Crystal record: Ba2CaHfZr2O9 (Amm2)

This crystal was modelled from Ba2CaTi3O9 (Amm2; itself made from BaTiO3 by substitution) by replacing Ti by Hf, then replacing 66.7% of the Hf by Zr in an ordered pattern.

We optimised the atoms and lattice with plane-wave PBE in VASP, keeping the symmetry. We then ran the hybrid HSE06@PBE (GPAW) on the result. For comparison we relaxed it with the machine-learned potential SevenNet-l3i5.

Computing times, on virtual CPUs of a shared server
Method | k-points | One run
PBE (VASP) | 6×5×5 | not given
r2SCAN (VASP) | 6×5×5 | not given
HSE06@PBE (GPAW) | 3×3×3 | 7.4 min on 6 CPUs
SevenNet-l3i5 | n/a | 1.1 s on 1 CPU
One run is the wall time to compute the 15-atom cell from scratch, at fixed geometry with those k-points, plus any analysis of its bands, orbitals and charges, which differs between methods.

A machine-learned potential finds that this structure, once disturbed, distorts and gains at least 12 meV per atom.

data_Ba2CaHfZr2O9
_symmetry_space_group_name_H-M 'Amm2'
_symmetry_Int_Tables_number 38
_cell_length_a 4.183
_cell_length_b 5.929
_cell_length_c 17.9
_cell_angle_alpha 90
_cell_angle_beta 90
_cell_angle_gamma 90
loop_
_atom_site_label
_atom_site_fract_x
_atom_site_fract_y
_atom_site_fract_z
O1 0.5 0.2513 0.2457
O2 0 0 0.1538
O3 0.5 0.243 0.4134
O4 0 0 0.8281
O5 0.5 0.2401 0.0763
O6 0 0 0.5
Ca1 0 0 0.0206
Zr1 0.5 0 0.1661
Zr2 0.5 0 0.8368
Hf1 0.5 0 0.4989
Ba1 0 0 0.6679
Ba2 0 0 0.3369

Method | Band gap (eV) | Formation energy (eV/atom) | Volume per atom (Å³) | Harmonic-mean electron mass (m_e)
PBE | 3.35 | −3.282 | 14.80 | 0.605
HSE06@PBE | 5.20 | n/a | n/a | n/a
SevenNet-l3i5 | n/a | −3.235 | 14.95 | n/a

In PBE the gap is indirect; the valence edge is mainly O p; the conduction edge is mainly Zr d.

At 0 K, SevenNet-l3i5 finds it unstable, with imaginary vibration at the zone centre (down to 119i cm⁻¹).